Relaxed structures: Mg3Zn5O8

In Mg3Zn5O8, every Zn atom was replaced by Cu or Cd. Each began in the structure of Mg3Zn5O8, and the atoms and the lattice relaxed within its symmetry.

Mg3Cd5O8 (Pm), held on the lattice of Mg3Zn5O8, relaxed in LDA (VASP):
{"group": "Pm", "cell": {"a": 5.565, "b": 3.222, "c": 10.224, "beta": 90.0}, "sites": [["Cd", "1a", 0.3798, 0, 0.4529], ["Cd", "1a", 0.6338, 0, 0.8194], ["Cd", "1b", 0.2381, 0.5, 0.7131], ["Cd", "1b", 0.7858, 0.5, 0.5344], ["Cd", "1b", 0.9188, 0.5, 0.9661], ["Mg", "1a", 0.3401, 0, 0.0475], ["Mg", "1a", 0.6915, 0, 0.2316], ["Mg", "1b", 0.1468, 0.5, 0.2734], ["O", "1a", 0.2573, 0, 0.8597], ["O", "1a", 0.3461, 0, 0.2581], ["O", "1a", 0.566, 0, 0.6176], ["O", "1a", 0.6856, 0, 0.0448], ["O", "1b", 0.151, 0.5, 0.5019], ["O", "1b", 0.1918, 0.5, 0.0912], ["O", "1b", 0.807, 0.5, 0.3101], ["O", "1b", 0.8607, 0.5, 0.7569]]}
